Relaxed structures: Na2BiSbO4

Films of Na2BiSbO4 with (100) faces were cut to different thicknesses. Each has the bulk's composition, and bare surfaces. Indices refer to the conventional cell of the ordered crystal (C2). The in-plane lattice was held at the bulk's, and all atoms relaxed.

The (100) surface of Na2BiSbO4 (C2), 5.9 Å film, relaxed in PBE (VASP):
16
Lattice="5.8136 0 0 0 7.5084 0 0 0 18.3797" pbc="T T F"
O 5.771 2.965 6.773
O 3.022 4.533 6.806
Sb 3.893 2.961 7.661
Bi 0.959 4.584 7.744
Na 3.902 6.442 7.839
Na 1.013 1.192 7.957
O 1.888 3.315 9.13
O 4.753 4.041 9.105
O 2.21 7.07 9.25
O 5.159 0.286 9.274
Na 3.085 4.946 10.423
Na 0.196 2.688 10.54
Bi 3.14 0.83 10.636
Sb 0.205 6.715 10.719
O 1.076 0.779 11.574
O 4.141 6.719 11.606

The (100) surface of Na2BiSbO4 (C2), 8.8 Å film, relaxed in PBE (VASP):
24
Lattice="5.8136 0 0 0 7.5084 0 0 0 21.3259" pbc="T T F"
O 3.024 4.509 6.646
O 5.772 2.939 6.656
Sb 3.89 2.968 7.553
Bi 0.966 4.571 7.56
Na 0.96 1.262 8.009
Na 3.845 6.279 8.037
O 4.743 4.149 8.925
O 1.889 3.303 8.961
O 5.131 0.366 9.404
O 2.122 7.071 9.404
Bi 3.217 0.917 10.663
Na 0.31 3.228 10.663
Na 3.217 4.457 10.663
Sb 0.31 6.667 10.663
O 1.302 0.366 11.921
O 4.311 7.071 11.922
O 4.544 3.303 12.364
O 1.691 4.149 12.401
Na 5.473 1.262 13.317
Na 2.588 6.279 13.289
Sb 2.543 2.968 13.773
Bi 5.467 4.571 13.766
O 0.661 2.939 14.67
O 3.409 4.509 14.68

The (100) surface of Na2BiSbO4 (C2), 11.8 Å film, relaxed in PBE (VASP):
32
Lattice="5.8136 0 0 0 7.5084 0 0 0 24.272" pbc="T T F"
O 5.764 2.949 6.716
O 3.011 4.473 6.717
Sb 3.899 2.949 7.626
Bi 0.967 4.556 7.675
Na 0.982 1.24 7.95
Na 3.867 6.266 7.959
O 4.744 4.11 9.017
O 1.885 3.278 9.063
O 5.141 0.291 9.262
O 2.146 7.065 9.305
Bi 3.246 0.918 10.53
Sb 0.327 6.7 10.599
Na 3.212 4.638 10.715
Na 0.309 3.048 10.764
O 1.218 0.597 11.712
O 4.266 6.989 11.77
O 4.503 3.235 12.502
O 1.736 4.352 12.56
Na 2.645 6.802 13.508
Na 5.556 0.884 13.557
Sb 2.627 2.946 13.673
Bi 5.522 4.672 13.742
O 0.808 3.311 14.967
O 3.627 4.045 15.01
O 1.07 7.032 15.209
O 4.024 0.355 15.255
Na 4.901 2.512 16.313
Na 1.972 4.994 16.322
Bi 1.988 0.802 16.597
Sb 4.87 6.703 16.646
O 5.757 0.719 17.555
O 3.004 6.703 17.556

The (100) surface of Na2BiSbO4 (C2), 14.7 Å film, relaxed in PBE (VASP):
40
Lattice="5.8136 0 0 0 7.5084 0 0 0 27.2182" pbc="T T F"
O 5.75 2.928 6.679
O 3.004 4.485 6.678
Sb 3.873 2.946 7.583
Bi 0.946 4.55 7.608
Na 0.959 1.23 7.966
Na 3.845 6.275 7.981
O 1.876 3.275 8.994
O 4.733 4.113 8.963
O 5.123 0.314 9.33
O 2.122 7.039 9.366
Bi 3.215 0.9 10.606
Na 3.188 4.617 10.638
Sb 0.304 6.689 10.647
Na 0.292 3.04 10.677
O 1.213 0.539 11.8
O 4.243 6.997 11.849
O 4.51 3.234 12.403
O 1.717 4.247 12.404
Na 5.552 1.043 13.609
Sb 2.645 2.956 13.609
Bi 5.552 4.662 13.609
Na 2.645 6.672 13.609
O 0.78 3.234 14.815
O 3.573 4.247 14.814
O 4.077 0.539 15.418
O 1.047 6.997 15.369
Na 4.998 3.04 16.542
Bi 2.074 0.9 16.612
Na 2.102 4.617 16.581
Sb 4.986 6.689 16.572
O 0.166 0.314 17.888
O 3.168 7.039 17.852
O 3.414 3.275 18.224
O 0.557 4.113 18.255
Na 1.445 6.275 19.237
Na 4.331 1.23 19.252
Sb 1.416 2.946 19.635
Bi 4.344 4.55 19.61
O 5.353 2.928 20.54
O 2.286 4.485 20.54
